Relaxed structures: Ge2SiN4

In Ge2SiN4, one N atom in 16 (site 4 of 8) was replaced by C, O or S. All runs used one cell of 28 atoms, in which the atoms and the lattice relaxed.

C substituting for N (site 4 of 8) in Ge2SiN4 (Pm), 1 in 16, spin-polarized, relaxed in PBEsol (Quantum ESPRESSO):
28
Lattice="0 -6.0885 0 7.9479 0 0.0055 3.9788 3.0442 6.8774" pbc="T T T"
N 2.516 -4.566 0.187
N 2.487 -1.522 0.184
Ge 2.523 -3.039 1.198
Ge 2.523 -0.005 1.198
Si 5.648 -3.008 1.628
Si 5.648 -0.036 1.628
C 6.518 -4.566 2.107
N 6.518 -1.522 2.061
N 4.021 -3.013 2.263
N 8.982 -3.036 2.325
N 4.021 -0.031 2.263
N 8.982 -0.008 2.325
Si 8.214 -4.566 2.835
Si 8.149 -1.522 2.774
Ge 3.726 -3.038 4.064
Ge 3.726 -0.006 4.064
N 7.968 -1.522 4.514
N 2.893 -1.522 4.637
N 2.883 1.522 4.588
N 7.993 1.522 4.557
N 5.424 -3.047 4.751
N 5.424 0.003 4.751
Ge 6.291 -1.522 5.236
Ge 6.298 1.522 5.237
Ge 9.359 -1.522 5.728
Ge 9.391 1.522 5.735
N 9.424 -3.048 6.762
N 9.424 0.004 6.762

O substituting for N (site 4 of 8) in Ge2SiN4 (Pm), 1 in 16, relaxed in PBEsol (Quantum ESPRESSO):
28
Lattice="0 -6.1154 0 7.9052 0 -0.0158 3.939 3.0577 6.8903" pbc="T T T"
N 2.505 -4.587 0.192
N 2.519 -1.529 0.191
Ge 2.507 -3.058 1.197
Ge 2.507 0 1.197
Si 5.622 -2.992 1.613
Si 5.622 -0.066 1.613
O 6.489 -4.587 2.067
N 6.486 -1.529 2.086
N 4.025 -3.067 2.261
N 8.874 -3.065 2.278
N 4.025 0.009 2.261
N 8.874 0.007 2.278
Si 8.154 -4.587 2.809
Si 8.108 -1.529 2.795
Ge 3.694 -3.057 4.066
Ge 3.694 0 4.066
N 7.919 -1.529 4.528
N 7.898 1.529 4.514
N 2.833 -1.529 4.572
N 2.825 1.529 4.56
N 5.366 -3.058 4.791
N 5.366 0.001 4.791
Ge 6.237 -1.529 5.254
Ge 6.227 1.529 5.263
Ge 9.319 -1.529 5.732
Ge 9.312 1.529 5.724
N 9.405 -3.057 6.773
N 9.405 -0.001 6.773

S substituting for N (site 4 of 8) in Ge2SiN4 (Pm), 1 in 16, relaxed in PBEsol (Quantum ESPRESSO):
28
Lattice="0 -6.226 0 7.8421 0 0.1035 4.011 3.113 7.0898" pbc="T T T"
N 2.429 -4.67 0.242
N 2.403 -1.557 0.215
Ge 2.508 -3.094 1.219
Ge 2.508 -0.019 1.219
Si 5.595 -2.955 1.635
Si 5.595 -0.158 1.635
S 6.778 -4.67 2.068
N 6.536 -1.557 2.156
N 4.02 -3.073 2.309
N 4.02 -0.04 2.309
N 9.018 -3.057 2.645
N 9.018 -0.056 2.645
Si 8.126 -1.557 3.038
Si 8.755 -4.67 3.387
Ge 3.659 -3.091 4.113
Ge 3.659 -0.022 4.113
N 2.583 1.557 4.384
N 2.855 -1.557 4.704
N 7.829 -1.557 4.761
N 7.896 1.557 4.865
N 5.263 -3.136 5.017
N 5.263 0.023 5.017
Ge 6.13 -1.557 5.494
Ge 6.167 1.557 5.461
Ge 9.261 -1.557 5.98
Ge 9.263 1.557 6.068
N 9.404 -3.129 7.005
N 9.404 0.016 7.005
